Relaxed structures: Cu2ZnSnS4

In Cu2ZnSnS4, a fraction x of the S atoms was replaced by Se. Every composition used one cell of 8 atoms with 4 of these sites, and the atoms and the lattice relaxed.

Cu2ZnSnS4 (P-42m), relaxed in rev-vdW-DF2 (VASP):
{"group": "P-42m", "cell": {"a": 5.435, "c": 5.443}, "sites": [["Cu", "2e", 0, 0.5, 0], ["S", "4n", 0.2591, 0.2591, 0.2319], ["Sn", "1c", 0, 0, 0.5], ["Zn", "1b", 0.5, 0.5, 0.5]]}

Cu2ZnSnS4 (P-42m), relaxed in WC (SIESTA):
{"group": "P-42m", "cell": {"a": 5.414, "c": 5.413}, "sites": [["Cu", "2e", 0, 0.5, 0], ["S", "4n", 0.2599, 0.2599, 0.2296], ["Sn", "1c", 0, 0, 0.5], ["Zn", "1b", 0.5, 0.5, 0.5]]}

Cu2ZnSnSeS3 (Cm), relaxed in PBEsol (our DFT code):
{"group": "Cm", "cell": {"a": 7.713, "b": 7.68, "c": 5.448, "beta": 90.18}, "sites": [["Cu", "4b", 0.2487, 0.2651, 0.9893], ["S", "2a", 0.2393, 0.5, 0.239], ["S", "4b", 0.4981, 0.2418, 0.7722], ["Se", "2a", 0.263, 0, 0.2231], ["Sn", "2a", 0.499, 0.5, 0.5035], ["Zn", "2a", 0.0049, 0.5, 0.5114]]}

Cu2ZnSnSeS3 (Cm), relaxed in HSE06 (our DFT code):
{"group": "Cm", "cell": {"a": 7.798, "b": 7.749, "c": 5.544, "beta": 90.24}, "sites": [["Cu", "4b", 0.2488, 0.2646, 0.99], ["S", "2a", 0.2437, 0.5, 0.2495], ["S", "4b", 0.4979, 0.2463, 0.7626], ["Se", "2a", 0.259, 0, 0.2316], ["Sn", "2a", 0.4994, 0.5, 0.5031], ["Zn", "2a", 0.0046, 0.5, 0.5107]]}

Cu2ZnSnSe2S2 (Cmm2), relaxed in PBEsol (our DFT code):
{"group": "Cmm2", "cell": {"a": 7.754, "b": 7.83, "c": 5.526}, "sites": [["Cu", "4c", 0.25, 0.25, 0.9784], ["S", "4d", 0.2431, 0.5, 0.7745], ["Se", "4e", 0, 0.2644, 0.2323], ["Sn", "2a", 0, 0, 0.5067], ["Zn", "2b", 0, 0.5, 0.5229]]}

Cu2ZnSnSe2S2 (Cmm2), relaxed in rev-vdW-DF2 (VASP):
{"group": "Cmm2", "cell": {"a": 7.836, "b": 7.932, "c": 5.599}, "sites": [["Cu", "4c", 0.25, 0.25, 0.9779], ["S", "4d", 0.2436, 0.5, 0.7735], ["Se", "4e", 0, 0.264, 0.234], ["Sn", "2a", 0, 0, 0.5061], ["Zn", "2b", 0, 0.5, 0.523]]}

Cu2ZnSnSe2S2 (Cmm2), relaxed in HSE06 (our DFT code):
{"group": "Cmm2", "cell": {"a": 7.815, "b": 7.922, "c": 5.619}, "sites": [["Cu", "4c", 0.25, 0.25, 0.9793], ["S", "4d", 0.2478, 0.5, 0.7651], ["Se", "4e", 0, 0.2601, 0.2418], ["Sn", "2a", 0, 0, 0.5061], ["Zn", "2b", 0, 0.5, 0.5216]]}

Cu2ZnSnSe2S2 (Cmm2), relaxed in WC (SIESTA):
{"group": "Cmm2", "cell": {"a": 7.804, "b": 7.922, "c": 5.573}, "sites": [["Cu", "4c", 0.25, 0.25, 0.9748], ["S", "4d", 0.2433, 0.5, 0.7761], ["Se", "4e", 0, 0.2655, 0.2333], ["Sn", "2a", 0, 0, 0.5059], ["Zn", "2b", 0, 0.5, 0.5257]]}

Cu2ZnSnSe3S (Cm), relaxed in r2SCAN (our DFT code):
{"group": "Cm", "cell": {"a": 7.917, "b": 7.968, "c": 5.638, "beta": 90.22}, "sites": [["Cu", "4b", 0.249, 0.2648, 0.0111], ["S", "2a", 0.2437, 0.5, 0.2382], ["Se", "2a", 0.2582, 0, 0.2222], ["Se", "4b", 0.4981, 0.2392, 0.7659], ["Sn", "2a", 0.4989, 0.5, 0.4966], ["Zn", "2a", 0.0049, 0.5, 0.4889]]}

Cu2ZnSnSe3S (Cm), relaxed in PBEsol (our DFT code):
{"group": "Cm", "cell": {"a": 7.879, "b": 7.925, "c": 5.586, "beta": 90.19}, "sites": [["Cu", "4b", 0.2488, 0.2644, 0.011], ["S", "2a", 0.2421, 0.5, 0.234], ["Se", "2a", 0.2602, 0, 0.2181], ["Se", "4b", 0.4979, 0.2372, 0.7703], ["Sn", "2a", 0.499, 0.5, 0.4968], ["Zn", "2a", 0.0053, 0.5, 0.4885]]}

Cu2ZnSnSe3S (Cm), relaxed in HSE06 (our DFT code):
{"group": "Cm", "cell": {"a": 7.94, "b": 8.001, "c": 5.684, "beta": 90.27}, "sites": [["Cu", "4b", 0.249, 0.2645, 0.0107], ["S", "2a", 0.2468, 0.5, 0.2446], ["Se", "2a", 0.2556, 0, 0.2264], ["Se", "4b", 0.4977, 0.2416, 0.7607], ["Sn", "2a", 0.4995, 0.5, 0.4971], ["Zn", "2a", 0.0048, 0.5, 0.4891]]}

Cu2ZnSnSe4 (P-42m), relaxed in r2SCAN (our DFT code):
{"group": "P-42m", "cell": {"a": 5.692, "c": 5.706}, "sites": [["Cu", "2e", 0, 0.5, 0], ["Se", "4n", 0.2596, 0.2596, 0.2314], ["Sn", "1c", 0, 0, 0.5], ["Zn", "1b", 0.5, 0.5, 0.5]]}

Cu2ZnSnSe4 (P-42m), relaxed in PBEsol (our DFT code):
{"group": "P-42m", "cell": {"a": 5.663, "c": 5.652}, "sites": [["Cu", "2e", 0, 0.5, 0], ["Se", "4n", 0.2612, 0.2612, 0.2274], ["Sn", "1c", 0, 0, 0.5], ["Zn", "1b", 0.5, 0.5, 0.5]]}

Cu2ZnSnSe4 (P-42m), relaxed in rev-vdW-DF2 (VASP):
{"group": "P-42m", "cell": {"a": 5.734, "c": 5.726}, "sites": [["Cu", "2e", 0, 0.5, 0], ["Se", "4n", 0.2607, 0.2607, 0.2287], ["Sn", "1c", 0, 0, 0.5], ["Zn", "1b", 0.5, 0.5, 0.5]]}

Cu2ZnSnSe4 (P-42m), relaxed in HSE06 (our DFT code):
{"group": "P-42m", "cell": {"a": 5.709, "c": 5.752}, "sites": [["Cu", "2e", 0, 0.5, 0], ["Se", "4n", 0.2568, 0.2568, 0.2367], ["Sn", "1c", 0, 0, 0.5], ["Zn", "1b", 0.5, 0.5, 0.5]]}

Cu2ZnSnSe4 (P-42m), relaxed in WC (SIESTA):
{"group": "P-42m", "cell": {"a": 5.735, "c": 5.692}, "sites": [["Cu", "2e", 0, 0.5, 0], ["Se", "4n", 0.2617, 0.2617, 0.2276], ["Sn", "1c", 0, 0, 0.5], ["Zn", "1b", 0.5, 0.5, 0.5]]}
